Relaxed structures: Cd2SeTe

One point defect at a time was put into Cd2SeTe: Cd vacancy (site 4 of 6); Te vacancy (site 1 of 3); Cu interstitial. The perfect cell has 24 atoms. Its lattice was held, and the atoms relaxed.

Cd2SeTe (Pm), relaxed in r2SCAN (VASP):
{"group": "Pm", "cell": {"a": 7.776, "b": 4.497, "c": 11.0, "beta": 90.11}, "sites": [["Cd", "1a", 0.3348, 0, 0.6849], ["Cd", "1a", 0.6657, 0, 0.3178], ["Cd", "1a", 0.9873, 0, 0.991], ["Cd", "1b", 0.1677, 0.5, 0.3342], ["Cd", "1b", 0.5121, 0.5, 0.9963], ["Cd", "1b", 0.832, 0.5, 0.6753], ["Se", "1a", 0.6655, 0, 0.0753], ["Se", "1a", 0.9974, 0, 0.7487], ["Se", "1b", 0.503, 0.5, 0.7546], ["Te", "1a", 0.3378, 0, 0.4262], ["Te", "1b", 0.1675, 0.5, 0.0781], ["Te", "1b", 0.8291, 0.5, 0.4176]]}

Cd2SeTe (Pm), relaxed in PBEsol (VASP):
{"group": "Pm", "cell": {"a": 7.706, "b": 4.458, "c": 10.901, "beta": 90.11}, "sites": [["Cd", "1a", 0.3352, 0, 0.6836], ["Cd", "1a", 0.6669, 0, 0.3175], ["Cd", "1a", 0.9879, 0, 0.991], ["Cd", "1b", 0.1669, 0.5, 0.3346], ["Cd", "1b", 0.5112, 0.5, 0.9967], ["Cd", "1b", 0.8319, 0.5, 0.6761], ["Se", "1a", 0.6655, 0, 0.0752], ["Se", "1a", 0.9979, 0, 0.7484], ["Se", "1b", 0.5025, 0.5, 0.7544], ["Te", "1a", 0.3384, 0, 0.4254], ["Te", "1b", 0.1671, 0.5, 0.0787], ["Te", "1b", 0.8287, 0.5, 0.4184]]}

A neutral Cd vacancy (site 4 of 6) in Cd2SeTe (Pm), 24-atom cell, relaxed in r2SCAN (VASP):
23
Lattice="-7.7758 4.4973 -0.0072 7.7758 4.4973 0.0072 -0.0101 4.4973 -11.0004" pbc="T T T"
Cd -0.162 4.597 -10.959
Cd -0.162 8.895 -10.959
Se 3.851 6.746 -8.437
Se -0.045 4.494 -8.258
Se -3.913 6.746 -8.318
Se -0.045 8.998 -8.258
Cd 2.609 8.93 -7.584
Cd -5.166 9.059 -7.591
Cd -1.345 6.746 -7.485
Cd -1.429 11.243 -7.541
Te 2.637 4.493 -4.674
Te 2.637 8.999 -4.674
Te -1.351 6.746 -4.603
Te 6.485 6.746 -4.616
Cd 1.291 6.746 -3.617
Cd 1.323 2.249 -3.516
Cd -2.576 4.466 -3.394
Cd 5.2 4.529 -3.387
Se -2.645 4.544 -0.796
Se 5.131 4.45 -0.789
Te 1.298 6.746 -0.814
Te 1.538 2.249 -0.739
Cd -3.696 2.249 -0.021

A neutral Cd vacancy (site 4 of 6) in Cd2SeTe (Pm), 24-atom cell, relaxed in PBEsol (VASP):
23
Lattice="-7.7057 4.458 -0.0072 7.7057 4.458 0.0072 -0.0101 4.458 -10.9011" pbc="T T T"
Cd -0.155 4.579 -10.875
Cd -0.155 8.795 -10.875
Se 3.809 6.687 -8.412
Se -0.046 4.454 -8.188
Se -3.886 6.687 -8.245
Se -0.046 8.92 -8.188
Cd 2.586 8.845 -7.508
Cd -5.12 8.987 -7.516
Cd -1.427 11.145 -7.476
Cd -1.337 6.687 -7.417
Te 2.614 4.453 -4.629
Te -1.346 6.687 -4.561
Te 6.426 6.687 -4.577
Te 2.614 8.921 -4.629
Cd 1.275 6.687 -3.579
Cd 1.308 2.229 -3.472
Cd -2.552 4.422 -3.356
Cd 5.154 4.494 -3.349
Se 5.071 4.385 -0.766
Se -2.635 4.531 -0.773
Te 1.285 6.687 -0.8
Te 1.58 2.229 -0.715
Cd -3.656 2.229 -0.032

A neutral Te vacancy (site 1 of 3) in Cd2SeTe (Pm), 24-atom cell, relaxed in r2SCAN (VASP):
23
Lattice="-7.7758 4.4973 -0.0072 7.7758 4.4973 0.0072 -0.0101 4.4973 -11.0004" pbc="T T T"
Cd -7.684 8.995 -10.967
Cd -0.037 8.995 -10.953
Cd -3.879 6.794 -10.894
Cd -3.879 11.195 -10.894
Se -0.061 8.995 -8.276
Se -0.094 4.497 -8.244
Se 3.745 6.663 -8.179
Se -4.031 6.829 -8.186
Cd -1.42 6.788 -7.478
Cd -1.42 11.201 -7.478
Cd 2.573 8.995 -7.386
Cd 2.372 4.497 -7.043
Te -1.335 6.647 -4.598
Te 6.44 6.845 -4.591
Te 2.328 8.995 -4.578
Cd 1.481 2.951 -4.103
Cd 1.481 6.044 -4.103
Cd -2.869 4.497 -3.485
Cd -1.825 8.995 -3.191
Te 1.357 2.314 -1.123
Te 1.357 6.681 -1.123
Se -2.602 4.497 -0.803
Se 5.246 4.497 -0.653

A neutral Te vacancy (site 1 of 3) in Cd2SeTe (Pm), 24-atom cell, relaxed in PBEsol (VASP):
23
Lattice="-7.7057 4.458 -0.0072 7.7057 4.458 0.0072 -0.0101 4.458 -10.9011" pbc="T T T"
Cd -7.615 8.916 -10.889
Cd -0.03 8.916 -10.857
Cd -3.849 6.737 -10.789
Cd -3.849 11.095 -10.789
Se -0.091 4.458 -8.182
Se -0.056 8.916 -8.2
Se 3.701 6.598 -8.094
Se -4.005 6.775 -8.101
Cd -1.41 6.724 -7.418
Cd -1.41 11.108 -7.418
Cd 2.554 8.916 -7.308
Cd 2.335 4.458 -6.926
Te -1.312 6.579 -4.561
Te 6.393 6.795 -4.554
Te 2.293 8.916 -4.517
Cd 1.472 2.922 -4.075
Cd 1.472 5.994 -4.075
Cd -2.842 4.458 -3.453
Cd -1.797 8.916 -3.164
Te 1.348 2.297 -1.136
Te 1.348 6.619 -1.136
Se -2.576 4.458 -0.794
Se 5.192 4.458 -0.642

A neutral Cu interstitial in Cd2SeTe (Pm), 24-atom cell, relaxed in r2SCAN (VASP):
25
Lattice="-7.7758 4.4973 -0.0072 7.7758 4.4973 0.0072 -0.0101 4.4973 -11.0004" pbc="T T T"
Cd -3.75 11.153 -10.956
Cd -3.703 6.656 -10.877
Cd -0.075 8.876 -10.844
Cd 7.701 8.933 -10.836
Se 3.936 6.656 -8.292
Se 0.021 4.408 -8.194
Se -3.814 6.656 -8.225
Se 0.021 8.903 -8.194
Cd -5.136 8.911 -7.591
Cd 2.64 8.898 -7.584
Cd -1.243 6.656 -7.462
Cd -1.279 11.153 -7.515
Te 2.658 4.417 -4.686
Te 2.658 8.895 -4.686
Te -1.215 6.656 -4.584
Te 6.447 6.656 -4.635
Cu -3.824 6.656 -4.396
Cd -6.539 6.656 -3.622
Cd -2.51 4.363 -3.412
Cd 5.266 4.452 -3.405
Cd 1.401 6.656 -3.434
Te 1.346 2.159 -0.828
Se -2.55 4.402 -0.781
Se 5.226 4.412 -0.774
Te 1.366 6.656 -0.678

A neutral Cu interstitial in Cd2SeTe (Pm), 24-atom cell, relaxed in PBEsol (VASP):
25
Lattice="-7.7057 4.458 -0.0072 7.7057 4.458 0.0072 -0.0101 4.458 -10.9011" pbc="T T T"
Cd -3.719 11.056 -10.865
Cd -3.664 6.598 -10.777
Cd -0.074 8.792 -10.75
Cd 7.632 8.862 -10.743
Se 3.899 6.598 -8.221
Se 0.02 4.372 -8.119
Se -3.782 6.598 -8.143
Se 0.02 8.823 -8.119
Cd -5.091 8.835 -7.52
Cd 2.615 8.819 -7.512
Cd -1.235 6.598 -7.384
Cd -1.267 11.056 -7.447
Te 2.63 4.389 -4.647
Te 6.385 6.598 -4.599
Te 2.63 8.807 -4.647
Te -1.191 6.598 -4.54
Cu -3.791 6.598 -4.35
Cd -6.476 6.598 -3.603
Cd -2.49 4.33 -3.391
Cd 5.215 4.408 -3.384
Cd 1.393 6.598 -3.378
Te 1.336 2.14 -0.832
Se -2.528 4.364 -0.779
Se 5.178 4.374 -0.771
Te 1.356 6.598 -0.649
